NiAgGa2 (Amm2)

This crystal was derived from CoAgB2 (Amm2; itself made from NiB by substitution) by replacing B by Ga, then replacing Co by Ni.

VASP relaxed the cell in PBE, with PBE PAW potentials (Ni, Ga_d, Ag), a 450 eV cutoff, Gaussian smearing of 0.1 eV. A copy was also relaxed with the machine-learned potential MACE-MPA-0.

Computing times, on virtual CPUs of a shared server
Method | k-points | One run
PBE (VASP) | 9×13×13 | 2.3 min on 2 CPUs
r2SCAN (VASP) | 9×13×13 | 6.2 min on 8 CPUs
MACE-MPA-0 | n/a | under 1 s on 1 CPU
One run is the wall time to compute the 4-atom cell from scratch, at fixed geometry with those k-points, plus any analysis of its bands, orbitals and charges, which differs between methods.

A machine-learned potential finds that this structure, once disturbed, distorts and gains at least 102 meV per atom. The density of states is a broadened average over interpolated bands, and can be 20% or more from the value at the Fermi level itself. The properties listed below are for a state with no moment on Ni. The Fermi velocity is from interpolated bands, which at times puts it 10 to 20% too low.

Property | Method and value
Formation energy (eV/atom) | PBE gives −0.053, MACE-MPA-0 gives −0.065
Volume per atom (Å³) | PBE gives 17.29, MACE-MPA-0 gives 17.14
Density of states at E_F (states/eV per atom) | PBE gives 0.42
Mean Fermi velocity (10⁵ m/s) | PBE gives 6.9

It has no band gap in PBE. Local-orbital PBE in the program CP2K has no result, as it failed a test of convergence.

At 0 K, MACE-MPA-0 finds it unstable against strain.

The crystal is orthorhombic, Amm2 (No. 38), with a = 4.038 Å, b = 2.702 Å, c = 12.677 Å. Its sites are Ga 2b (1/2, 0, 0.3783), 2a (0, 0, 0.5606); Ni 2a (0, 0, 0.8959); Ag 2b (1/2, 0, 0.1653).